Relaxed structures: BaS2

In BaS2, every Ba atom was replaced by Ca or Sr. Each began in the structure of BaS2, and the atoms and the lattice relaxed within its symmetry.

BaS2 (Immm), relaxed in HSE06 (VASP):
{"group": "Immm", "cell": {"a": 5.39, "b": 5.614, "c": 6.046}, "sites": [["Ba", "2a", 0, 0, 0], ["S", "4f", 0.1939, 0, 0.5]]}

BaS2 (Immm), relaxed in PBEsol (Quantum ESPRESSO):
{"group": "Immm", "cell": {"a": 5.216, "b": 5.628, "c": 5.982}, "sites": [["Ba", "2a", 0, 0, 0], ["S", "4f", 0.2026, 0, 0.5]]}

BaS2 (Immm), relaxed in r2SCAN (VASP):
{"group": "Immm", "cell": {"a": 5.37, "b": 5.637, "c": 6.067}, "sites": [["Ba", "2a", 0, 0, 0], ["S", "4f", 0.1958, 0, 0.5]]}

BaS2 (Immm), relaxed in LDA (ABINIT):
{"group": "Immm", "cell": {"a": 5.13, "b": 5.583, "c": 5.92}, "sites": [["Ba", "2a", 0, 0, 0], ["S", "4f", 0.2052, 0, 0.5]]}

BaS2 (Immm), relaxed in OFR2 (VASP):
{"group": "Immm", "cell": {"a": 5.271, "b": 5.593, "c": 5.975}, "sites": [["Ba", "2a", 0, 0, 0], ["S", "4f", 0.2006, 0, 0.5]]}

BaS2 (Immm), relaxed in r2SCAN+D3(BJ) (GPAW):
{"group": "Immm", "cell": {"a": 5.334, "b": 5.636, "c": 6.06}, "sites": [["Ba", "2a", 0, 0, 0], ["S", "4f", 0.198, 0, 0.5]]}

BaS2 (Immm), relaxed in LC-ωPBE (VASP):
{"group": "Immm", "cell": {"a": 5.382, "b": 5.583, "c": 6.021}, "sites": [["Ba", "2a", 0, 0, 0], ["S", "4f", 0.1925, 0, 0.5]]}

BaS2 (Immm), relaxed in WC (SIESTA):
{"group": "Immm", "cell": {"a": 5.192, "b": 5.662, "c": 5.99}, "sites": [["Ba", "2a", 0, 0, 0], ["S", "4f", 0.2068, 0, 0.5]]}

CaS2 (Immm), unstable to distortion according to a learned potential, relaxed in OFR2 (VASP):
{"group": "Immm", "cell": {"a": 5.034, "b": 5.035, "c": 5.384}, "sites": [["Ca", "2a", 0, 0, 0], ["S", "4f", 0.2101, 0, 0.5]]}

CaS2 (Immm), unstable to distortion according to a learned potential, relaxed in r2SCAN+D3(BJ) (GPAW):
{"group": "Immm", "cell": {"a": 5.043, "b": 5.065, "c": 5.423}, "sites": [["Ca", "2a", 0, 0, 0], ["S", "4h", 0, 0.208, 0.5]]}

CaS2 (Immm), unstable to distortion according to a learned potential, relaxed in LC-ωPBE (VASP):
{"group": "Immm", "cell": {"a": 5.028, "b": 5.105, "c": 5.46}, "sites": [["Ca", "2a", 0, 0, 0], ["S", "4h", 0, 0.2027, 0.5]]}

CaS2 (Immm), unstable to distortion according to a learned potential, relaxed in WC (SIESTA):
{"group": "Immm", "cell": {"a": 4.983, "b": 5.085, "c": 5.389}, "sites": [["Ca", "2a", 0, 0, 0], ["S", "4f", 0.216, 0, 0.5]]}

SrS2 (Immm), relaxed in LDA (ABINIT):
{"group": "Immm", "cell": {"a": 5.026, "b": 5.262, "c": 5.584}, "sites": [["S", "4f", 0.2098, 0, 0.5], ["Sr", "2a", 0, 0, 0]]}

SrS2 (Immm), relaxed in OFR2 (VASP):
{"group": "Immm", "cell": {"a": 5.16, "b": 5.305, "c": 5.677}, "sites": [["S", "4f", 0.2054, 0, 0.5], ["Sr", "2a", 0, 0, 0]]}

SrS2 (Immm), relaxed in r2SCAN+D3(BJ) (GPAW):
{"group": "Immm", "cell": {"a": 5.197, "b": 5.31, "c": 5.716}, "sites": [["S", "4f", 0.2033, 0, 0.5], ["Sr", "2a", 0, 0, 0]]}

SrS2 (Immm), relaxed in LC-ωPBE (VASP):
{"group": "Immm", "cell": {"a": 5.239, "b": 5.29, "c": 5.731}, "sites": [["S", "4f", 0.1979, 0, 0.5], ["Sr", "2a", 0, 0, 0]]}

SrS2 (Immm), relaxed in WC (SIESTA):
{"group": "Immm", "cell": {"a": 5.095, "b": 5.362, "c": 5.684}, "sites": [["S", "4f", 0.211, 0, 0.5], ["Sr", "2a", 0, 0, 0]]}

CaS2 (Immm), held on the lattice of BaS2, relaxed in HSE06 (VASP):
{"group": "Immm", "cell": {"a": 5.39, "b": 5.614, "c": 6.045}, "sites": [["Ca", "2a", 0, 0, 0], ["S", "4f", 0.1965, 0, 0.5]]}

CaS2 (Immm), held on the lattice of BaS2, relaxed in PBEsol (Quantum ESPRESSO):
{"group": "Immm", "cell": {"a": 5.216, "b": 5.627, "c": 5.982}, "sites": [["Ca", "2a", 0, 0, 0], ["S", "4f", 0.2051, 0, 0.5]]}

CaS2 (Immm), held on the lattice of BaS2, relaxed in r2SCAN (VASP):
{"group": "Immm", "cell": {"a": 5.37, "b": 5.637, "c": 6.067}, "sites": [["Ca", "2a", 0, 0, 0], ["S", "4f", 0.1986, 0, 0.5]]}

CaS2 (Immm), held on the lattice of BaS2, relaxed in LDA (ABINIT):
{"group": "Immm", "cell": {"a": 5.13, "b": 5.583, "c": 5.92}, "sites": [["Ca", "2a", 0, 0, 0], ["S", "4f", 0.2079, 0, 0.5]]}

CaS2 (Immm), held on the lattice of BaS2, relaxed in OFR2 (VASP):
{"group": "Immm", "cell": {"a": 5.271, "b": 5.593, "c": 5.975}, "sites": [["Ca", "2a", 0, 0, 0], ["S", "4f", 0.2036, 0, 0.5]]}

CaS2 (Immm), held on the lattice of BaS2, relaxed in r2SCAN+D3(BJ) (GPAW):
{"group": "Immm", "cell": {"a": 5.334, "b": 5.636, "c": 6.061}, "sites": [["Ca", "2a", 0, 0, 0], ["S", "4f", 0.2008, 0, 0.5]]}

CaS2 (Immm), held on the lattice of BaS2, relaxed in LC-ωPBE (VASP):
{"group": "Immm", "cell": {"a": 5.388, "b": 5.581, "c": 6.026}, "sites": [["Ca", "2a", 0, 0, 0], ["S", "4f", 0.1947, 0, 0.5]]}

CaS2 (Immm), held on the lattice of BaS2, relaxed in WC (SIESTA):
{"group": "Immm", "cell": {"a": 5.192, "b": 5.662, "c": 5.99}, "sites": [["Ca", "2a", 0, 0, 0], ["S", "4f", 0.2093, 0, 0.5]]}
